Crystal record: HfZrSn2S8 (I-4m2)

The starting structure is that of HfSiO4 (I4_1/amd), with Si replaced by Sn and O replaced by S and half of the Hf replaced by Zr in one ordered arrangement.

We optimised the atoms and lattice with plane-wave r2SCAN in our DFT code, keeping the symmetry. For comparison we relaxed it with the hybrid HSE06 (our DFT code), PBEsol (our DFT code) and the machine-learned potential MACE-MPA-0.

Computing times, on virtual CPUs of a shared AMD EPYC server
Method | k-points | One run
r2SCAN (our DFT code) | 5×5×5 | 93 s on 1 CPU
r2SCAN (GPAW) | 5×5×5 | not given
PBEsol (our DFT code) | 5×5×5 | 38 s on 1 CPU
r2SCAN+SOC (our DFT code) | 5×5×5 | 1.7 min on 2 CPUs
HSE06 (our DFT code) | 5×5×5 | 83 s on 6 CPUs
MACE-MPA-0 | n/a | under 1 s on 1 CPU
One run is the wall time to compute the 12-atom cell from scratch, at fixed geometry with those k-points, plus any analysis of its bands, orbitals and charges, which differs between methods.

The formation energy's elemental references include the S8 molecule.

Band gap (eV): r2SCAN gives 1.29, HSE06 gives 1.89, PBEsol gives 0.71
Formation energy (eV/atom): r2SCAN gives −0.979, HSE06 gives −0.914, PBEsol gives −0.864, MACE-MPA-0 gives −0.762
Volume per atom (Å³): r2SCAN gives 23.71, HSE06 gives 23.54, PBEsol gives 23.20, MACE-MPA-0 gives 23.74
Harmonic-mean electron mass (m_e): PBEsol gives 0.149
Harmonic-mean hole mass (m_e): r2SCAN gives 0.89, HSE06 gives 0.64, PBEsol gives 0.68
Highest TO phonon at Γ (cm⁻¹): PBEsol gives 427, MACE-MPA-0 gives 416

In r2SCAN the gap is indirect; the valence edge is mainly S p; the conduction edge is mainly Sn s and S p.

At 0 K, PBEsol finds it unstable against strain.

The crystal is tetragonal, I-4m2 (No. 119), with a = 8.393 Å, c = 8.078 Å. Its sites are S 8i (0, 0.187, 0.277), 8i (0.311, 0, 0.028); Zr 2c (0, 1/2, 1/4); Sn 2d (1/2, 0, 1/4), 2b (0, 0, 1/2); Hf 2a (0, 0, 0). Hf has 8 S at 2.62 to 2.73 Å; Zr has 8 S at 2.64 to 2.75 Å; Sn has 4 S at 2.39 Å.